Computed properties of GeSn3S7Te (P3m1)

GeSn3S7Te was derived from HfSn3S7Te (P3m1; itself made from SnS2 by substitution) by replacing Hf by Ge.

Structure relaxed by r2SCAN+rVV10 in the program VASP. Also run on that structure: the hybrid HSE06 (VASP). Relaxed separately: rev-vdW-DF2 (VASP).

Computing times, on virtual CPUs of a shared Intel Xeon server
Method | k-points | One run
r2SCAN+rVV10 (VASP) | 10×10×2 | 8.1 min on 8 CPUs
rev-vdW-DF2 (VASP) | 10×10×2 | 1.7 min on 8 CPUs
HSE06 (VASP) | 10×10×2 | 44 min on 16 CPUs
One run is the wall time to compute the 12-atom cell from scratch, at fixed geometry with those k-points, plus any analysis of its bands, orbitals and charges, which differs between methods. HSE06 (VASP) takes its exact exchange from every second k-point along each axis.

The formation energy's elemental references include the S8 molecule. HSE06 tends to make a metal's bands too wide and its moments too large, so a GGA is often nearer to measurement. The density of states is a broadened average over interpolated bands, and can be 20% or more from the value at the Fermi level itself.

The crystal is trigonal (P3m1). Its primitive cell in extended XYZ format, in Å:
12
Lattice="3.6467 0 0 -1.8233 3.1581 0 0 0 24.1321" pbc="T T T"
S 1.823 1.053 9.413
S 0 2.105 2.77
S 0 0 23.957
S 1.823 1.053 20.944
S 0 2.105 15.008
S 0 0 12.365
S 0 0 18.005
Sn 0 2.105 7.953
Sn 1.823 1.053 1.286
Sn 0 2.105 19.47
Te 0 0 5.961
Ge 1.823 1.053 13.693

Property | r2SCAN+rVV10 | HSE06 | rev-vdW-DF2
Formation energy (eV/atom) | −0.402 | n/a | −0.365
Volume per atom (Å³) | 23.16 | n/a | 23.10
Density of states within 0.4 eV of E_F (states/eV per atom) | 0.16 | 0.12 | 0.22

It has no band gap in r2SCAN+rVV10, and the states at the Fermi level are mainly Te p and S p. It has none in HSE06 either.